Relaxed structures: RbBeI3

Films of RbBeI3 with (001) faces were cut to different thicknesses. Each has the bulk's composition, and bare surfaces. Indices refer to the conventional cell of the ordered crystal (C2/m). The in-plane lattice was held at the bulk's, and all atoms relaxed.

RbBeI3 (C2/m), relaxed in PBEsol:
{"group": "C2/m", "cell": {"a": 12.428, "b": 10.087, "c": 6.031, "beta": 94.78}, "sites": [["Be", "4g", 0, 0.3451, 0], ["I", "4i", 0.1021, 0.5, 0.7888], ["I", "8j", 0.119, 0.2157, 0.2396], ["Rb", "4i", 0.1683, 0, 0.7601]]}

The (001) surface of RbBeI3 (C2/m), 6.0 Å film, relaxed in HSE06:
10
Lattice="8.2466 -0.0876 0 -1.7907 8.0504 0 0 0 15.8835" pbc="T T F"
I 0.037 2.896 6.404
I 3.63 7.327 6.404
I 3.923 3.418 6.689
Rb -0.471 6.98 6.721
Be 1.83 3.099 7.942
Be 3.803 5.532 7.942
Rb 6.103 1.65 9.163
I 1.709 5.213 9.195
I 2.002 1.303 9.479
I 5.595 5.734 9.479

The (001) surface of RbBeI3 (C2/m), 6.0 Å film, relaxed in PBEsol:
10
Lattice="8.0009 0.0061 0 -1.6482 7.8294 0 0 0 15.8835" pbc="T T F"
I 0.015 2.824 6.409
I 3.593 7.237 6.409
I 3.888 3.34 6.692
Rb -0.418 6.832 6.693
Be 1.806 3.037 7.942
Be 3.755 5.441 7.942
Rb 5.979 1.645 9.191
I 1.673 5.137 9.191
I 1.969 1.24 9.474
I 5.546 5.653 9.474

The (001) surface of RbBeI3 (C2/m), 6.0 Å film, relaxed in r2SCAN:
10
Lattice="8.1648 -0.0175 0 -1.7051 7.9848 0 0 0 15.8835" pbc="T T F"
I 0.031 2.886 6.401
I 3.642 7.34 6.401
I 3.939 3.409 6.68
Rb -0.431 6.952 6.683
Be 1.835 3.091 7.942
Be 3.815 5.533 7.942
Rb 6.081 1.672 9.201
I 1.711 5.215 9.203
I 2.008 1.284 9.482
I 5.619 5.738 9.482

The (001) surface of RbBeI3 (C2/m), 12.0 Å film, relaxed in HSE06:
20
Lattice="8.2466 -0.0876 0 -1.7907 8.0504 0 0 0 21.894" pbc="T T F"
I 0.049 2.82 6.326
I 3.707 7.332 6.326
I 3.953 3.393 6.541
Rb -0.413 6.933 6.552
Be 1.872 3.053 7.805
Be 3.856 5.5 7.805
I 1.778 5.157 9.055
Rb 6.072 1.675 9.222
I 2.121 1.218 9.313
I 5.703 5.636 9.313
I -0.482 3.328 12.581
I 3.1 7.747 12.581
Rb -0.852 7.289 12.672
I 3.443 3.807 12.839
Be 1.365 3.464 14.089
Be 3.349 5.911 14.089
Rb 5.633 2.031 15.342
I 1.267 5.571 15.353
I 1.513 1.633 15.568
I 5.171 6.145 15.568

The (001) surface of RbBeI3 (C2/m), 12.0 Å film, relaxed in PBEsol:
20
Lattice="8.0009 0.0061 0 -1.6482 7.8294 0 0 0 21.894" pbc="T T F"
I 0.036 2.751 6.43
I 3.669 7.231 6.43
Rb -0.349 6.776 6.645
I 3.924 3.312 6.665
Be 1.847 2.995 7.919
Be 3.805 5.409 7.919
I 1.739 5.083 9.173
Rb 5.969 1.654 9.318
I 2.088 1.162 9.423
I 5.647 5.553 9.423
I -0.482 3.245 12.471
I 3.078 7.636 12.471
Rb -0.803 7.144 12.576
I 3.427 3.715 12.721
Be 1.361 3.389 13.975
Be 3.318 5.804 13.975
Rb 5.514 2.023 15.249
I 1.241 5.487 15.229
I 1.497 1.567 15.464
I 5.129 6.047 15.464

The (001) surface of RbBeI3 (C2/m), 12.0 Å film, relaxed in r2SCAN:
20
Lattice="8.1648 -0.0175 0 -1.7051 7.9848 0 0 0 21.894" pbc="T T F"
I 0.016 2.838 6.376
I 3.686 7.365 6.376
I 3.943 3.406 6.596
Rb -0.389 6.918 6.574
Be 1.846 3.07 7.864
Be 3.838 5.526 7.864
I 1.751 5.183 9.128
Rb 6.031 1.712 9.305
I 2.094 1.22 9.372
I 5.699 5.666 9.372
I -0.454 3.286 12.522
I 3.151 7.732 12.522
Rb -0.786 7.24 12.589
I 3.494 3.769 12.766
Be 1.407 3.426 14.03
Be 3.399 5.882 14.03
Rb 5.634 2.034 15.32
I 1.302 5.546 15.298
I 1.559 1.587 15.518
I 5.229 6.114 15.518

The (001) surface of RbBeI3 (C2/m), 18.0 Å film, relaxed in HSE06:
30
Lattice="8.2466 -0.0876 0 -1.7907 8.0504 0 0 0 27.9045" pbc="T T F"
I 0.073 2.787 6.269
I 3.745 7.315 6.269
I 3.98 3.372 6.473
Rb -0.395 6.919 6.486
Be 1.9 3.029 7.739
Be 3.885 5.478 7.739
I 1.801 5.138 8.983
I 2.162 1.194 9.246
Rb 6.095 1.657 9.177
I 5.735 5.601 9.246
I -0.47 3.25 12.503
Rb -0.792 7.241 12.506
I 3.179 7.75 12.503
I 3.479 3.778 12.699
Be 1.407 3.418 13.952
Be 3.402 5.88 13.952
I 1.33 5.521 15.205
I 1.629 1.548 15.402
Rb 5.601 2.058 15.399
I 5.279 6.048 15.402
I 4.438 0.054 18.658
I 7.321 3.61 18.658
Rb -1.286 7.641 18.727
I 3.008 4.16 18.922
Be 0.924 3.82 20.165
Be 2.909 6.269 20.165
Rb 5.204 2.379 21.418
I 0.829 5.926 21.431
I 1.064 1.983 21.636
I 4.736 6.512 21.636

The (001) surface of RbBeI3 (C2/m), 18.0 Å film, relaxed in PBEsol:
30
Lattice="8.0009 0.0061 0 -1.6482 7.8294 0 0 0 27.9045" pbc="T T F"
I 0.058 2.73 6.427
I 3.694 7.214 6.427
Rb -0.324 6.756 6.636
I 3.946 3.294 6.653
Be 1.873 2.974 7.912
Be 3.83 5.388 7.912
I 1.765 5.062 9.167
Rb 5.994 1.634 9.322
I 2.122 1.14 9.413
I 5.676 5.524 9.413
I -0.463 3.174 12.495
Rb -0.723 7.079 12.527
I 3.151 7.632 12.495
I 3.459 3.688 12.691
Be 1.401 3.347 13.952
Be 3.368 5.772 13.952
I 1.31 5.431 15.213
I 1.618 1.487 15.41
Rb 5.493 2.04 15.377
I 5.233 5.945 15.41
I 4.296 0.15 18.491
I 7.094 3.601 18.491
Rb -1.224 7.486 18.582
I 3.005 4.057 18.737
Be 0.939 3.731 19.993
Be 2.896 6.145 19.993
Rb 5.094 2.363 21.268
I 0.823 5.825 21.252
I 1.075 1.905 21.477
I 4.711 6.39 21.477

The (001) surface of RbBeI3 (C2/m), 18.0 Å film, relaxed in r2SCAN:
30
Lattice="8.1648 -0.0175 0 -1.7051 7.9848 0 0 0 27.9045" pbc="T T F"
I 0.037 2.822 6.316
I 3.707 7.348 6.316
I 3.963 3.389 6.538
Rb -0.37 6.903 6.511
Be 1.866 3.054 7.804
Be 3.857 5.51 7.804
I 1.769 5.168 9.068
I 2.115 1.204 9.312
Rb 6.055 1.693 9.257
I 5.719 5.649 9.312
I -0.462 3.233 12.49
Rb -0.74 7.202 12.484
I 3.201 7.751 12.49
I 3.503 3.763 12.688
Be 1.419 3.405 13.952
Be 3.421 5.875 13.952
I 1.338 5.518 15.216
I 1.639 1.53 15.414
Rb 5.58 2.078 15.421
I 5.302 6.047 15.414
I 4.431 0.091 18.592
I 7.286 3.614 18.592
Rb -1.215 7.588 18.647
I 3.071 4.113 18.836
Be 0.983 3.771 20.101
Be 2.974 6.226 20.101
Rb 5.211 2.378 21.393
I 0.877 5.891 21.367
I 1.133 1.932 21.589
I 4.803 6.459 21.589
